Relaxed structures from a DFT study of B on Mg's site in MgO (Fm-3m)

They can include metastable forms and reference structures, such as a clean host or a free molecule. Learned potentials proposed many of the starting structures, and made any amorphous part.

A periodic cell (BMg38O39, charge -1), relaxed in DD-RSH-CAM:
78
Lattice="-6.306 4.204 6.306 -6.306 -6.306 4.204 6.306 4.204 6.306" pbc="T T T"
Mg -2.034 0.004 2.024
O -2.101 -2.093 2.09
O 0.017 0.004 2.34
Mg -4.251 -4.063 4.193
O -4.191 -2.055 4.183
Mg -2.111 -2.075 4.181
Mg -4.206 -0.001 4.178
O -2.131 0.012 4.229
O -4.218 2.104 4.202
Mg -2.12 2.091 4.197
O -0.026 2.131 4.234
Mg 2.088 2.132 4.233
Mg -0.028 0.019 4.267
Mg -6.31 -4.247 6.255
O -4.218 -4.21 6.3
O -6.328 -2.096 6.323
Mg -4.207 -2.106 6.324
O -2.131 -2.118 6.272
Mg -6.336 -0.071 6.322
O -4.191 -0.052 6.318
Mg -2.111 -0.031 6.321
O -0.022 0.02 6.292
O -6.29 1.854 6.309
Mg -4.252 1.955 6.309
O -2.162 2.119 6.311
Mg -0.021 2.097 6.316
O 2.067 2.09 6.309
B -5.644 4.202 6.302
O -4.326 4.203 6.303
O -8.469 -2.114 8.422
Mg -6.328 -2.119 8.4
O -4.239 -2.11 8.394
Mg -8.426 0 8.395
O -6.332 -0.037 8.434
Mg -4.217 -0.035 8.434
O -2.102 -0.013 8.411
Mg -0.004 -0.048 8.444
Mg -6.309 2.146 8.362
O -4.217 2.102 8.399
Mg -2.119 2.097 8.412
O -0.025 2.135 8.372
Mg 2.09 2.133 8.373
O -2.162 4.212 8.385
Mg -0.022 4.217 8.407
O 2.066 4.209 8.415
Mg -2.033 -2.109 8.477
Mg -4.251 4.209 8.546
Mg -8.366 -2.104 10.506
O -6.333 -2.103 10.505
Mg -4.246 -2.103 10.506
O -2.307 -2.104 10.506
Mg -2.033 -0.075 10.499
O -8.467 -0.02 10.496
Mg -6.327 0.002 10.491
O -4.239 0.009 10.499
O 0.017 0.242 10.499
O -6.328 2.08 10.514
Mg -4.207 2.079 10.504
O -2.131 2.13 10.491
Mg -0.03 2.168 10.485
Mg -2.109 4.221 10.535
O -0.021 4.194 10.484
O -2.102 6.312 10.517
O -4.19 4.22 10.555
Mg -0.004 6.345 10.553
Mg -6.335 2.08 12.539
Mg -8.426 0.007 12.61
O -6.332 -0.032 12.573
Mg -4.218 -0.032 12.574
O -2.102 -0.01 12.597
O -4.191 2.084 12.558
Mg -2.111 2.081 12.578
Mg -4.207 4.224 12.608
O -2.132 4.172 12.622
Mg -2.033 6.378 12.614
O -6.29 2.094 14.466
Mg -4.252 2.093 14.566
O -4.218 4.2 14.714

A periodic cell (BMg38O39, charge +1), relaxed in HSE06:
78
Lattice="-6.306 4.204 6.306 -6.306 -6.306 4.204 6.306 4.204 6.306" pbc="T T T"
O -0.082 0.081 1.781
O -2.105 -2.083 2.099
Mg -2.213 -0.016 2.204
Mg -4.156 -4.274 4.211
O -4.242 -2.136 4.204
Mg -2.106 -2.117 4.2
Mg -4.228 0.02 4.234
O -2.09 0 4.199
O -4.204 2.099 4.203
Mg -2.127 2.122 4.225
O 0.004 2.088 4.206
Mg 2.129 2.108 4.218
Mg -0.003 0.012 4.295
O -4.22 -4.204 6.306
O -6.299 -2.11 6.285
Mg -4.177 -2.106 6.302
O -2.104 -2.098 6.28
Mg -6.299 -0.017 6.309
O -4.191 -0.023 6.308
Mg -2.118 0.008 6.312
O 0.007 0.014 6.302
O -6.309 1.972 6.316
O -2.087 2.083 6.311
Mg -0.007 2.09 6.33
O 2.135 2.132 6.318
Mg -4.26 2.161 6.306
O -4.071 4.206 6.311
Mg -2.079 4.193 6.3
O -0.011 4.185 6.315
Mg 2.001 4.2 6.31
Mg -6.288 -4.104 6.409
Mg -6.312 2.064 8.338
Mg -4.158 4.214 8.338
O -8.39 -2.108 8.393
Mg -6.311 -2.089 8.423
O -4.168 -2.105 8.447
Mg -2.029 -2.098 8.367
Mg -0.006 -0.079 8.375
Mg -8.416 -0.02 8.414
O -6.304 -0.025 8.421
Mg -4.207 -0.003 8.389
O -2.102 -0.006 8.434
O -4.221 2.122 8.409
Mg -2.101 2.108 8.389
O -0.001 2.055 8.447
Mg 2.09 2.072 8.418
O -2.081 4.21 8.427
Mg -0.01 4.225 8.425
O 2.096 4.2 8.391
O -8.384 0.013 10.508
Mg -6.314 0.013 10.504
O -4.207 -0.02 10.507
Mg -2.208 0.104 10.494
Mg -4.228 2.138 10.486
O -2.084 2.105 10.506
O -6.309 2.152 10.456
Mg -0.001 2.2 10.504
O -4.238 4.221 10.471
Mg -2.104 4.225 10.508
O 0 4.212 10.503
O -2.1 6.331 10.534
O -1.783 -2.026 10.593
O -0.078 -0.324 10.59
Mg 0.004 6.366 10.575
B -0.53 -1.575 11.038
Mg -8.385 0.006 12.614
O -6.302 -0.003 12.587
Mg -4.228 0.024 12.63
O -2.098 -0.01 12.602
Mg -6.294 2.088 12.586
O -4.198 2.107 12.575
Mg -2.129 2.108 12.627
Mg -4.196 4.196 12.626
O -2.121 4.184 12.611
Mg -2.034 6.263 12.623
O -6.306 2.099 14.581
O -4.224 4.196 14.737
Mg -4.26 2.096 14.773

A periodic cell (BMg38O39, charge +1), relaxed in DD-RSH-CAM:
78
Lattice="-6.306 4.204 6.306 -6.306 -6.306 4.204 6.306 4.204 6.306" pbc="T T T"
O -0.096 0.097 1.779
O -2.103 -2.081 2.099
Mg -2.22 -0.014 2.21
Mg -4.147 -4.28 4.211
O -4.245 -2.136 4.201
Mg -2.104 -2.118 4.199
Mg -4.23 0.025 4.237
O -2.091 0.001 4.198
O -4.206 2.102 4.207
Mg -2.128 2.126 4.225
O 0.006 2.089 4.202
Mg 2.134 2.108 4.22
Mg -0.002 0.016 4.309
O -4.218 -4.206 6.304
O -6.297 -2.111 6.281
Mg -4.174 -2.109 6.296
O -2.104 -2.1 6.276
Mg -6.297 -0.022 6.31
O -4.19 -0.031 6.308
Mg -2.122 0.008 6.312
O 0.008 0.014 6.301
O -6.309 1.953 6.319
O -2.083 2.081 6.311
Mg -0.01 2.088 6.33
O 2.132 2.134 6.319
Mg -4.262 2.162 6.309
O -4.048 4.205 6.311
Mg -2.07 4.19 6.298
O -0.009 4.184 6.312
Mg 1.988 4.199 6.31
Mg -6.286 -4.098 6.413
Mg -6.311 2.056 8.336
Mg -4.147 4.215 8.334
O -8.385 -2.106 8.392
Mg -6.313 -2.088 8.421
O -4.169 -2.109 8.449
Mg -2.023 -2.1 8.358
Mg -0.006 -0.086 8.367
Mg -8.415 -0.022 8.414
O -6.304 -0.028 8.421
Mg -4.208 -0.01 8.387
O -2.102 -0.01 8.436
O -4.22 2.123 8.405
Mg -2.095 2.106 8.387
O 0.001 2.054 8.447
Mg 2.088 2.066 8.418
O -2.078 4.21 8.428
Mg -0.011 4.229 8.425
O 2.096 4.2 8.391
O -8.382 0.014 10.506
Mg -6.314 0.016 10.501
O -4.207 -0.02 10.503
Mg -2.217 0.111 10.493
Mg -4.233 2.144 10.481
O -2.085 2.104 10.502
O -6.31 2.158 10.458
Mg -0.001 2.211 10.499
O -4.239 4.223 10.472
Mg -2.103 4.225 10.507
O 0.002 4.207 10.502
O -2.096 6.333 10.538
O -1.78 -2.01 10.607
O -0.095 -0.327 10.603
Mg 0.004 6.366 10.579
B -0.548 -1.557 11.057
Mg -8.38 0.006 12.613
O -6.301 -0.004 12.58
Mg -4.23 0.027 12.629
O -2.105 -0.003 12.605
Mg -6.292 2.085 12.588
O -4.199 2.109 12.567
Mg -2.133 2.11 12.627
Mg -4.193 4.195 12.629
O -2.123 4.182 12.611
Mg -2.029 6.254 12.625
O -6.305 2.097 14.568
O -4.226 4.191 14.741
Mg -4.262 2.096 14.777

A periodic cell (BMg38O39, atomic moments summing to 0.6 μB), relaxed in r2SCAN:
78
Lattice="-6.306 4.204 6.306 -6.306 -6.306 4.204 6.306 4.204 6.306" pbc="T T T"
Mg -2.039 0.007 2.041
O -2.086 -2.088 2.091
O -0.003 0.003 2.301
Mg -4.285 -4.18 4.201
O -4.183 -2.075 4.214
Mg -2.108 -2.088 4.208
Mg -4.176 -0.002 4.195
O -4.18 2.087 4.188
Mg -2.08 2.079 4.193
O -0.01 2.117 4.245
Mg 2.072 2.104 4.216
O -2.109 -0.003 4.252
Mg -0.012 0.009 4.267
B -5.913 3.814 5.919
Mg -6.313 -4.266 6.244
O -6.206 2.324 6.212
O -4.422 4.109 6.211
O -4.216 -4.22 6.294
O -6.314 -2.081 6.326
Mg -4.215 -2.108 6.316
Mg -6.303 -0.035 6.317
O -4.214 0.004 6.32
Mg -2.092 -0.024 6.34
Mg -4.135 2.038 6.301
O -2.102 2.113 6.32
Mg -0.005 2.099 6.329
O 2.069 2.09 6.32
O -2.082 -2.114 6.358
O -0.002 -0.038 6.373
O -8.407 -2.094 8.419
Mg -6.31 -2.109 8.399
O -4.237 -2.1 8.395
Mg -8.406 0.03 8.408
Mg -4.213 0.002 8.432
O -2.093 -0.013 8.422
O -6.314 0.052 8.388
O -4.209 2.111 8.397
Mg -2.107 2.111 8.434
O -0.011 2.139 8.403
Mg 2.1 2.128 8.413
Mg -6.302 2.189 8.428
Mg -4.289 4.203 8.431
O -2.147 4.216 8.384
Mg -0.01 4.208 8.405
O 2.074 4.211 8.428
Mg -2.129 -2.108 8.494
Mg 0.003 0.019 8.497
Mg 0.008 6.246 10.45
Mg -8.368 -2.1 10.508
O -6.322 -2.076 10.511
Mg -4.259 -2.089 10.522
O -2.296 -2.099 10.513
Mg -2.043 -0.059 10.517
O -8.449 -0.017 10.508
Mg -6.316 0.02 10.502
O -4.233 0.027 10.511
O -0.002 0.195 10.512
O -6.319 2.089 10.54
Mg -4.202 2.104 10.518
O -2.127 2.138 10.515
Mg -0.012 2.154 10.519
Mg -2.132 4.22 10.523
O -0.01 4.222 10.527
O -2.099 6.312 10.517
O -4.201 4.21 10.551
Mg -8.437 0.001 12.613
O -6.317 0.008 12.618
Mg -4.182 -0.019 12.595
O -2.097 0.004 12.611
Mg -6.304 2.088 12.582
O -4.208 2.104 12.625
Mg -2.084 2.097 12.594
Mg -4.201 4.22 12.631
O -2.074 4.25 12.624
Mg -2.126 6.391 12.612
Mg -4.132 2.093 14.654
O -4.204 4.198 14.726
O -6.207 2.005 14.938

A periodic cell (BMg38O39, atomic moments summing to 0.6 μB), relaxed in r2SCAN:
78
Lattice="-6.306 4.204 6.306 -6.306 -6.306 4.204 6.306 4.204 6.306" pbc="T T T"
O 0.099 0.096 1.878
Mg -2.129 0.006 2.016
O -2.093 -2.089 2.088
Mg -4.135 -4.14 4.209
O -4.214 -2.106 4.19
Mg -2.092 -2.078 4.17
Mg -4.215 0.006 4.194
O -2.082 0.012 4.152
Mg 0.003 0.014 4.234
O -4.215 2.118 4.216
Mg -2.131 2.101 4.203
O -0.011 2.094 4.198
Mg 2.124 2.121 4.221
B -5.913 -5.916 4.591
O -4.18 -4.189 6.322
O -6.316 -2.12 6.289
Mg -4.176 -2.101 6.315
O -2.109 -2.099 6.258
Mg -6.318 -0.052 6.297
O -4.183 -0.027 6.296
Mg -2.108 -0.014 6.302
O -0.013 0.013 6.276
O -6.308 1.907 6.304
Mg -4.285 2.078 6.309
O -2.143 2.119 6.308
Mg -0.01 2.082 6.314
O 2.073 2.075 6.305
Mg -2.062 4.202 6.308
O -0.016 4.178 6.306
Mg 2.047 4.191 6.294
O 4.01 4.201 6.303
Mg -6.298 -4.144 6.366
Mg -6.303 2.083 8.319
O -8.453 -2.114 8.432
Mg -6.316 -2.106 8.411
O -4.232 -2.109 8.388
Mg 0.004 -0.087 8.388
Mg -8.413 -0.009 8.382
O -6.317 -0.037 8.413
Mg -4.206 -0.026 8.403
O -2.086 -0.015 8.419
O -4.204 2.107 8.396
Mg -2.1 2.072 8.408
O -0.008 2.05 8.428
Mg 2.093 2.1 8.384
O -2.101 4.196 8.397
Mg -0.004 4.211 8.417
O 2.069 4.202 8.421
Mg -2.039 -2.109 8.469
Mg -4.132 4.213 8.468
O -6.308 2.14 10.443
Mg -2.126 -0.085 10.51
O -8.408 -0.011 10.496
Mg -6.311 0.003 10.488
O -4.237 0.012 10.496
Mg -4.201 2.086 10.491
O -2.074 2.056 10.498
Mg 0.003 2.137 10.499
O -4.208 4.202 10.497
Mg -2.084 4.209 10.528
O -0.007 4.183 10.49
O -2.096 6.302 10.511
O -10.727 -2.007 10.605
O 0.1 -0.223 10.604
Mg -0.007 6.368 10.572
Mg -6.318 2.092 12.549
Mg -8.386 0.023 12.623
O -6.316 -0.015 12.571
Mg -4.234 -0.002 12.6
O -2.1 -0.006 12.605
O -4.201 2.096 12.571
Mg -2.132 2.086 12.599
Mg -4.202 4.202 12.604
O -2.127 4.168 12.607
Mg -2.043 6.365 12.605
O -6.309 2.099 14.515
Mg -4.289 2.103 14.691
O -4.209 4.195 14.725
